Cubic Sr2MnSO6 from first principles

This crystal was built from Sr2MnTeO6 (I4/m) by replacing Te by S.

How was it computed?
The geometry is from r2SCAN (500 eV cutoff) under symmetry constraints. Values from the hybrid HSE06 and PBEsol follow a separate relaxation.

Computing times, on virtual CPUs of a shared Intel Xeon server
Method | k-points | One run
r2SCAN | 7×7×7 | 2.6 min on 1 CPU
PBEsol | 7×7×7 | 2.4 min on 1 CPU
r2SCAN+rVV10 | 7×7×7 | 99 s on 1 CPU
HSE06 | 7×7×7 | 1.7 min on 8 CPUs
PBEsol+DMFT (w2dynamics) | 8×8×8 | not given
One run is the wall time to compute the 10-atom cell from scratch, at fixed geometry with those k-points, plus any analysis of its bands, orbitals and charges, which differs between methods. DMFT's k-points and times are for primitive cells, which can have fewer atoms, and one run covers its bands and all the iterations of its loop.

The formation energy's elemental references include antiferromagnetic fcc Mn and the S8 molecule. Bulk Sr2MnSO6 was computed with parallel spins. At its relaxed geometry under PBEsol, the lower of two antiparallel starts ends about 95 meV per magnetic atom lower, so the moment, gap and stability given are not the ground state's.

What does the calculation predict?
Property | r2SCAN | HSE06 | PBEsol
Band gap (eV) | 1.43 | 3.36 | 0.40
Formation energy (eV/atom) | −2.155 | −2.015 | −1.978
Spin moment per atom (μB) | 0.50 | 0.50 | 0.50
Volume per atom (Å³) | 11.11 | 11.06 | 10.94
Bulk modulus (GPa) | n/a | n/a | 156
Harmonic-mean electron mass (m_e) | 0.380 | 0.379 | n/a

In r2SCAN the valence edge is mainly Mn d and O p; the conduction edge is mainly Mn s, S s and O p. Dynamical mean-field theory (PBEsol+DMFT in w2dynamics; U = 6.8 eV and J = 0.76 eV on Mn d; a static U of 8 eV on O p and 3 eV on S p) describes the paramagnet at 600 K. Such results depend on U and J, and a gap is typically 0.6 eV off. The paramagnet is an insulator, whose gap is set by a wide band with few states. It has a gap of about 2.8 eV and unscreened d moments of up to 4.8 μB.

What is known of its stability?
At 0 K, r2SCAN finds no imaginary vibration at the zone centre.

Where are the atoms?
The crystal is cubic (Fm-3m). Its primitive cell in fractional coordinates:
a, b, c = 5.395, 5.395, 5.395 Å; α, β, γ = 120°, 120°, 90°
O 0.278 0.278 0
O 0.722 0.722 0
O 0.278 0.278 0.5561
O 0.722 0.722 0.4439
O 0.278 0.722 0
O 0.722 0.278 0
Mn 0 0 0
Sr 0.75 0.25 0.5
Sr 0.25 0.75 0.5
S 0.5 0.5 0